Trigonal SrCaAuGa from first principles

This crystal was built from SrCaRhGa (R3m) by replacing Rh by Au.

r2SCAN: meta-GGA DFT (our DFT code), gave the structure
PBEsol: plane-wave DFT (our DFT code), relaxed for itself

Computing times, on virtual CPUs of a shared AMD EPYC server
Method | k-points | One run
r2SCAN (our DFT code) | 11×11×11 | 1.9 min on 1 CPU
PBEsol (our DFT code) | 11×11×11 | 85 s on 1 CPU
MS-B86bl (VASP) | 11×11×11 | not given
r2SCAN+rVV10 (our DFT code) | 11×11×11 | 71 s on 4 CPUs
HSE06 (our DFT code) | 9×9×9 | 66 s on 8 CPUs
HISS+SOC (our DFT code) | 9×9×9 | 3.8 min on 16 CPUs
One run is the wall time to compute the 4-atom cell from scratch, at fixed geometry with those k-points, plus any analysis of its bands, orbitals and charges, which differs between methods.

The plasma energy is the unscreened one, from the bands' slopes on the Fermi surface, which was sampled on a fine grid of its own, and not on the k-mesh. It is not the plasmon's energy, which is shifted by transitions between bands. Among metals that have been measured, Drude fits to optical data mostly come within 10% of such values for simple and noble metals. They are up to about 40% lower for transition metals and their compounds, and lower still for strongly correlated ones. The mean over directions is a root mean square. Spin-orbit coupling can matter with Au: in tests on metals with 5d elements, it lowered the plasma energy by 5% typically and 17% at most. The resistivity is only the part that phonons cause in a perfect, ordered crystal, by the Boltzmann equation with harmonic phonons and no thermal expansion. In tests, half of 74 compounds measured 1.1 to 2 times r2SCAN's value, or 1.2 to 2.1 times PBEsol's, in part from their defects. A quarter measured more, carbides often several times as much, and a few about a third less than was computed. Spin-orbit coupling is left out, and can matter with Au: in tests with Ta, W, Re, Ir and Pt, leaving it out put the resistivity 4 to 36% low. The mean over directions is the inverse of the mean conductivity, and is near a polycrystal's value.

Method | Formation energy (eV/atom) | Volume per atom (Å³) | Resistivity from phonons at 300 K (mean over directions), in μΩ cm | Drude plasma energy (mean over directions), in eV
r2SCAN | −0.584 | 32.72 | 30.8 | 3.97
PBEsol | −0.532 | 31.25 | 34.3 | 3.88

It has no band gap in r2SCAN. It has none in HSE06 or HISS+SOC either.

At 0 K, r2SCAN finds no imaginary vibration in a supercell of 256 atoms.

data_SrCaAuGa
_symmetry_space_group_name_H-M 'R3m'
_symmetry_Int_Tables_number 160
_cell_length_a 4.497
_cell_length_b 4.497
_cell_length_c 22.413
_cell_angle_alpha 90
_cell_angle_beta 90
_cell_angle_gamma 120
loop_
_atom_site_label
_atom_site_fract_x
_atom_site_fract_y
_atom_site_fract_z
Ca1 0 0 0.1721
Ga1 0 0 0.7607
Sr1 0 0 0.0017
Au1 0 0 0.4269